Relaxed structures: HfZrTa2Se8

Biaxial strain was applied to HfZrTa2Se8 in the (001) plane. Positive strain is tensile. Indices refer to the conventional cell of the ordered crystal (P2/m). The atoms and the rest of the lattice relaxed, so that the only stress is the imposed one.

HfZrTa2Se8 (P2/m), relaxed in rev-vdW-DF2 (Quantum ESPRESSO):
{"group": "P2/m", "cell": {"a": 6.252, "b": 3.593, "c": 12.432, "beta": 90.15}, "sites": [["Hf", "1h", 0.5, 0.5, 0.5], ["Se", "2m", 0.3271, 0, 0.6308], ["Se", "2m", 0.3419, 0, 0.131], ["Se", "2n", 0.1607, 0.5, 0.3698], ["Se", "2n", 0.1758, 0.5, 0.8675], ["Ta", "1c", 0, 0, 0.5], ["Ta", "1e", 0.5, 0.5, 0], ["Zr", "1a", 0, 0, 0]]}

HfZrTa2Se8 (P2/m), +1.5% biaxial strain in the (001) plane, relaxed in r2SCAN+D3(BJ) (VASP):
{"group": "P2/m", "cell": {"a": 6.375, "b": 3.659, "c": 12.359, "beta": 90.21}, "sites": [["Hf", "1h", 0.5, 0.5, 0.5], ["Se", "2m", 0.3268, 0, 0.6275], ["Se", "2m", 0.3429, 0, 0.128], ["Se", "2n", 0.1604, 0.5, 0.3729], ["Se", "2n", 0.1768, 0.5, 0.8706], ["Ta", "1c", 0, 0, 0.5], ["Ta", "1e", 0.5, 0.5, 0], ["Zr", "1a", 0, 0, 0]]}

HfZrTa2Se8 (P2/m), +1.5% biaxial strain in the (001) plane, relaxed in rev-vdW-DF2 (Quantum ESPRESSO):
{"group": "P2/m", "cell": {"a": 6.346, "b": 3.647, "c": 12.344, "beta": 90.15}, "sites": [["Hf", "1h", 0.5, 0.5, 0.5], ["Se", "2m", 0.3267, 0, 0.6299], ["Se", "2m", 0.3424, 0, 0.1301], ["Se", "2n", 0.1603, 0.5, 0.3706], ["Se", "2n", 0.1763, 0.5, 0.8685], ["Ta", "1c", 0, 0, 0.5], ["Ta", "1e", 0.5, 0.5, 0], ["Zr", "1a", 0, 0, 0]]}

HfZrTa2Se8 (P2/m), +3% biaxial strain in the (001) plane, relaxed in r2SCAN+D3(BJ) (VASP):
{"group": "P2/m", "cell": {"a": 6.469, "b": 3.713, "c": 12.271, "beta": 90.2}, "sites": [["Hf", "1h", 0.5, 0.5, 0.5], ["Se", "2m", 0.3265, 0, 0.6265], ["Se", "2m", 0.3433, 0, 0.1271], ["Se", "2n", 0.1601, 0.5, 0.3738], ["Se", "2n", 0.1773, 0.5, 0.8716], ["Ta", "1c", 0, 0, 0.5], ["Ta", "1e", 0.5, 0.5, 0], ["Zr", "1a", 0, 0, 0]]}

HfZrTa2Se8 (P2/m), +3% biaxial strain in the (001) plane, relaxed in rev-vdW-DF2 (Quantum ESPRESSO):
{"group": "P2/m", "cell": {"a": 6.44, "b": 3.7, "c": 12.258, "beta": 90.16}, "sites": [["Hf", "1h", 0.5, 0.5, 0.5], ["Se", "2m", 0.3264, 0, 0.6289], ["Se", "2m", 0.343, 0, 0.1292], ["Se", "2n", 0.16, 0.5, 0.3715], ["Se", "2n", 0.1767, 0.5, 0.8695], ["Ta", "1c", 0, 0, 0.5], ["Ta", "1e", 0.5, 0.5, 0], ["Zr", "1a", 0, 0, 0]]}

HfZrTa2Se8 (P2/m), +4.5% biaxial strain in the (001) plane, relaxed in r2SCAN+D3(BJ) (VASP):
{"group": "P2/m", "cell": {"a": 6.563, "b": 3.767, "c": 12.178, "beta": 90.23}, "sites": [["Hf", "1h", 0.5, 0.5, 0.5], ["Se", "2m", 0.3264, 0, 0.6254], ["Se", "2m", 0.3439, 0, 0.1262], ["Se", "2n", 0.1597, 0.5, 0.3747], ["Se", "2n", 0.1775, 0.5, 0.8726], ["Ta", "1c", 0, 0, 0.5], ["Ta", "1e", 0.5, 0.5, 0], ["Zr", "1a", 0, 0, 0]]}

HfZrTa2Se8 (P2/m), +4.5% biaxial strain in the (001) plane, relaxed in rev-vdW-DF2 (Quantum ESPRESSO):
{"group": "P2/m", "cell": {"a": 6.533, "b": 3.754, "c": 12.169, "beta": 90.18}, "sites": [["Hf", "1h", 0.5, 0.5, 0.5], ["Se", "2m", 0.3263, 0, 0.6278], ["Se", "2m", 0.3436, 0, 0.1283], ["Se", "2n", 0.1595, 0.5, 0.3725], ["Se", "2n", 0.1771, 0.5, 0.8705], ["Ta", "1c", 0, 0, 0.5], ["Ta", "1e", 0.5, 0.5, 0], ["Zr", "1a", 0, 0, 0]]}

HfZrTa2Se8 (P2/m), +4.5% biaxial strain in the (001) plane, other dimensions held, relaxed in r2SCAN+D3(BJ) (VASP):
{"group": "P2/m", "cell": {"a": 6.563, "b": 3.767, "c": 12.443, "beta": 90.2}, "sites": [["Hf", "1h", 0.5, 0.5, 0.5], ["Se", "2m", 0.3263, 0, 0.6232], ["Se", "2m", 0.3438, 0, 0.1238], ["Se", "2n", 0.1599, 0.5, 0.3771], ["Se", "2n", 0.1777, 0.5, 0.875], ["Ta", "1c", 0, 0, 0.5], ["Ta", "1e", 0.5, 0.5, 0], ["Zr", "1a", 0, 0, 0]]}

HfZrTa2Se8 (P2/m), +4.5% biaxial strain in the (001) plane, other dimensions held, relaxed in rev-vdW-DF2 (Quantum ESPRESSO):
{"group": "P2/m", "cell": {"a": 6.533, "b": 3.754, "c": 12.431, "beta": 90.16}, "sites": [["Hf", "1h", 0.5, 0.5, 0.5], ["Se", "2m", 0.3262, 0, 0.6255], ["Se", "2m", 0.3435, 0, 0.1259], ["Se", "2n", 0.1596, 0.5, 0.3749], ["Se", "2n", 0.1772, 0.5, 0.8729], ["Ta", "1c", 0, 0, 0.5], ["Ta", "1e", 0.5, 0.5, 0], ["Zr", "1a", 0, 0, 0]]}
